Relaxed structures: HgZn2S3

Films of HgZn2S3 with (100) faces were cut to different thicknesses. Each has the bulk's composition, and bare surfaces. Indices refer to the conventional cell of the ordered crystal (Imm2). The in-plane lattice was held at the bulk's, and all atoms relaxed.

HgZn2S3 (Imm2), relaxed in HSE06 (VASP):
{"group": "Imm2", "cell": {"a": 3.93, "b": 11.836, "c": 5.613}, "sites": [["Hg", "2a", 0, 0, 0.0056], ["S", "2b", 0, 0.5, 0.2153], ["S", "4d", 0, 0.177, 0.2653], ["Zn", "4d", 0, 0.3306, 0.9993]]}

The (100) surface of HgZn2S3 (Imm2), 3.9 Å film, relaxed in HSE06 (VASP):
12
Lattice="11.8316 0 0 0 5.6174 0 0 0 14.9413" pbc="T T F"
S 0 3.842 6.338
S 3.818 4.095 6.354
S 8.014 4.095 6.354
Zn 1.971 3.014 7.139
Hg 5.916 3.007 7.125
Zn 9.86 3.014 7.139
Hg 0 0.198 7.817
Zn 3.944 0.205 7.802
Zn 7.887 0.205 7.802
S 5.916 1.033 8.603
S 2.098 1.286 8.587
S 9.733 1.286 8.587

The (100) surface of HgZn2S3 (Imm2), 3.9 Å film, relaxed in PBEsol (VASP):
12
Lattice="11.7112 0 0 0 5.5619 0 0 0 14.9413" pbc="T T F"
S 0 3.794 6.332
S 3.766 4.057 6.341
S 7.946 4.057 6.341
Hg 5.856 2.979 7.132
Zn 1.948 2.985 7.161
Zn 9.763 2.985 7.161
Hg 0 0.198 7.809
Zn 3.908 0.204 7.78
Zn 7.803 0.204 7.78
S 5.856 1.013 8.609
S 2.09 1.276 8.6
S 9.621 1.276 8.6

The (100) surface of HgZn2S3 (Imm2), 3.9 Å film, relaxed in r2SCAN (VASP):
12
Lattice="11.7876 0 0 0 5.6005 0 0 0 14.9413" pbc="T T F"
S 0 3.804 6.319
S 3.796 4.094 6.358
S 7.991 4.094 6.358
Zn 1.966 3.009 7.138
Hg 5.894 2.991 7.15
Zn 9.822 3.009 7.138
Hg 0 0.191 7.791
Zn 3.928 0.209 7.804
Zn 7.86 0.209 7.804
S 5.894 1.004 8.623
S 2.098 1.294 8.583
S 9.69 1.294 8.583

The (100) surface of HgZn2S3 (Imm2), 5.8 Å film, relaxed in HSE06 (VASP):
18
Lattice="11.8316 0 0 0 5.6174 0 0 0 16.8824" pbc="T T F"
S 0 3.997 6.258
S 3.781 4.248 6.408
S 8.051 4.248 6.408
Hg 5.916 3.09 6.784
Zn 1.944 3.001 6.859
Zn 9.888 3.001 6.859
S 5.916 1.107 8.441
S 2.047 1.326 8.441
S 9.785 1.326 8.441
Hg 0 5.353 8.441
Zn 3.917 5.455 8.441
Zn 7.914 5.455 8.441
Zn 1.944 3.001 10.023
Zn 9.888 3.001 10.023
Hg 5.916 3.09 10.099
S 3.781 4.248 10.475
S 8.051 4.248 10.475
S 0 3.997 10.625

The (100) surface of HgZn2S3 (Imm2), 5.8 Å film, relaxed in PBEsol (VASP):
18
Lattice="11.7112 0 0 0 5.5619 0 0 0 16.8824" pbc="T T F"
S 0 3.954 6.247
S 3.73 4.222 6.415
S 7.981 4.222 6.415
Hg 5.856 3.068 6.832
Zn 1.918 2.985 6.908
Zn 9.793 2.985 6.908
S 5.856 1.069 8.441
S 2.028 1.299 8.441
S 9.683 1.299 8.441
Hg 0 5.267 8.441
Zn 3.874 5.384 8.441
Zn 7.837 5.384 8.441
Zn 1.918 2.985 9.974
Zn 9.793 2.985 9.974
Hg 5.856 3.068 10.05
S 3.73 4.222 10.468
S 7.981 4.222 10.468
S 0 3.954 10.635

The (100) surface of HgZn2S3 (Imm2), 5.8 Å film, relaxed in r2SCAN (VASP):
18
Lattice="11.7876 0 0 0 5.6005 0 0 0 16.8824" pbc="T T F"
S 0 3.964 6.243
S 3.749 4.245 6.417
S 8.038 4.245 6.417
Hg 5.894 3.093 6.805
Zn 1.932 3.001 6.89
Zn 9.856 3.001 6.89
S 5.894 1.076 8.441
S 2.044 1.321 8.441
S 9.743 1.321 8.441
Hg 0 5.307 8.441
Zn 3.901 5.439 8.441
Zn 7.887 5.439 8.441
Zn 1.932 3.001 9.993
Zn 9.856 3.001 9.993
Hg 5.894 3.093 10.077
S 3.749 4.245 10.465
S 8.038 4.245 10.465
S 0 3.964 10.639

The (100) surface of HgZn2S3 (Imm2), 7.8 Å film, relaxed in HSE06 (VASP):
24
Lattice="11.8316 0 0 0 5.6174 0 0 0 18.8236" pbc="T T F"
S 0 3.937 6.233
S 3.784 4.252 6.36
S 8.047 4.252 6.36
Hg 5.916 3.114 6.87
Zn 1.964 3.046 6.969
Zn 9.867 3.046 6.969
Hg 0 5.524 8.167
Zn 3.931 5.531 8.29
Zn 7.9 5.531 8.29
S 5.916 1.153 8.447
S 2.071 1.372 8.521
S 9.76 1.372 8.521
S 3.844 4.18 10.302
S 7.987 4.18 10.302
S 0 3.962 10.377
Zn 1.985 2.723 10.534
Zn 9.847 2.723 10.534
Hg 5.916 2.715 10.656
Zn 3.952 0.237 11.855
Zn 7.88 0.237 11.855
Hg 0 0.305 11.954
S 2.132 1.443 12.464
S 9.7 1.443 12.464
S 5.916 1.128 12.59

The (100) surface of HgZn2S3 (Imm2), 7.8 Å film, relaxed in PBEsol (VASP):
24
Lattice="11.7112 0 0 0 5.5619 0 0 0 18.8236" pbc="T T F"
S 0 3.898 6.242
S 3.729 4.222 6.374
S 7.982 4.222 6.374
Hg 5.856 3.105 6.921
Zn 1.934 3.032 7.024
Zn 9.778 3.032 7.024
Hg 0 5.442 8.209
Zn 3.882 5.464 8.299
Zn 7.829 5.464 8.299
S 5.856 1.119 8.448
S 2.056 1.357 8.542
S 9.655 1.357 8.542
S 3.8 4.138 10.282
S 7.911 4.138 10.282
S 0 3.9 10.375
Zn 1.973 2.683 10.524
Zn 9.738 2.683 10.524
Hg 5.856 2.661 10.615
Zn 3.922 0.251 11.799
Zn 7.789 0.251 11.799
Hg 0 0.324 11.903
S 2.126 1.441 12.45
S 9.585 1.441 12.45
S 5.856 1.117 12.582

The (100) surface of HgZn2S3 (Imm2), 7.8 Å film, relaxed in r2SCAN (VASP):
24
Lattice="11.7876 0 0 0 5.6005 0 0 0 18.8236" pbc="T T F"
S 0 3.901 6.215
S 3.755 4.25 6.374
S 8.033 4.25 6.374
Hg 5.894 3.115 6.915
Zn 1.949 3.045 6.988
Zn 9.839 3.045 6.988
Hg 0 5.502 8.15
Zn 3.908 5.51 8.298
Zn 7.879 5.51 8.298
S 5.894 1.123 8.461
S 2.074 1.376 8.525
S 9.714 1.376 8.525
S 3.82 4.176 10.298
S 7.967 4.176 10.298
S 0 3.924 10.363
Zn 1.985 2.71 10.525
Zn 9.802 2.71 10.525
Hg 5.894 2.702 10.673
Zn 3.945 0.245 11.836
Zn 7.843 0.245 11.836
Hg 0 0.314 11.909
S 2.139 1.449 12.45
S 9.648 1.449 12.45
S 5.894 1.101 12.608
